Relaxed structures: Mn5Co

Films of Mn5Co with (10-10) faces were cut to different thicknesses. Each has the bulk's composition, and bare surfaces. Indices refer to the conventional cell of the ordered crystal (P-62m). On the hexagonal axes of the simpler crystal in which Mn and Co aren't told apart, (10-10) is of the type {11-20}. The in-plane lattice was held at the bulk's, and all atoms relaxed.

Mn5Co (P-62m), relaxed in PBEsol (VASP):
{"group": "P-62m", "cell": {"a": 4.254, "c": 3.904}, "sites": [["Co", "1a", 0, 0, 0], ["Mn", "2c", "1/3", "2/3", 0], ["Mn", "3g", 0, 0.3318, 0.5]]}

The (10-10) surface of Mn5Co (P-62m), 3.7 Å film, spin-polarized, relaxed in PBEsol (VASP) (doubtful):
6
Lattice="4.2535 0 0 0 3.9038 0 0 0 15.4557" pbc="T T F"
Mn 0.648 0 6.598
Mn 2.186 1.952 6.592
Co 2.764 0 7.728
Mn 0.074 1.952 7.728
Mn 0.648 0 8.858
Mn 2.186 1.952 8.864

The (10-10) surface of Mn5Co (P-62m), 7.4 Å film, spin-polarized, relaxed in PBEsol (VASP) (doubtful):
12
Lattice="4.2535 0 0 0 3.9038 0 0 0 19.1393" pbc="T T F"
Mn 0.201 0 6.44
Mn 2.614 1.952 6.411
Co 2.183 0 7.716
Mn 0.657 1.952 7.728
Mn 0.017 0 8.984
Mn 2.836 1.952 8.956
Mn 2.143 0 10.155
Mn 0.709 1.952 10.183
Co 0.056 0 11.423
Mn 2.784 1.952 11.412
Mn 2.328 0 12.699
Mn 0.487 1.952 12.728

The (10-10) surface of Mn5Co (P-62m), 11.1 Å film, spin-polarized, relaxed in PBEsol (VASP) (doubtful):
18
Lattice="4.2535 0 0 0 3.9038 0 0 0 22.8228" pbc="T T F"
Mn 0.207 0 6.427
Mn 2.613 1.952 6.403
Co 2.191 0 7.704
Mn 0.66 1.952 7.718
Mn 0.006 0 8.986
Mn 2.825 1.952 8.969
Mn 2.14 0 10.177
Mn 0.704 1.952 10.192
Co 4.252 0 11.411
Mn 2.832 1.952 11.411
Mn 2.14 0 12.646
Mn 0.704 1.952 12.63
Mn 0.006 0 13.837
Mn 2.825 1.952 13.854
Co 2.191 0 15.119
Mn 0.66 1.952 15.105
Mn 0.207 0 16.396
Mn 2.613 1.952 16.42

The (10-10) surface of Mn5Co (P-62m), 14.7 Å film, relaxed in PBEsol (VASP):
24
Lattice="4.2535 0 0 0 3.9038 0 0 0 26.5064" pbc="T T F"
Mn 2.895 1.952 6.648
Mn 4.21 0 6.651
Co 2.109 0 7.683
Mn 0.69 1.952 7.674
Mn 2.844 1.952 8.937
Mn 4.242 0 8.951
Mn 2.125 0 10.192
Mn 0.724 1.952 10.189
Co 0.01 0 11.415
Mn 2.841 1.952 11.427
Mn 2.124 0 12.635
Mn 0.707 1.952 12.637
Mn 4.251 0 13.871
Mn 2.834 1.952 13.87
Co 2.136 0 15.092
Mn 0.715 1.952 15.079
Mn 4.252 0 16.314
Mn 2.85 1.952 16.317
Mn 2.116 0 17.556
Mn 0.717 1.952 17.569
Co 4.236 0 18.823
Mn 2.817 1.952 18.833
Mn 2.084 0 19.855
Mn 0.768 1.952 19.859
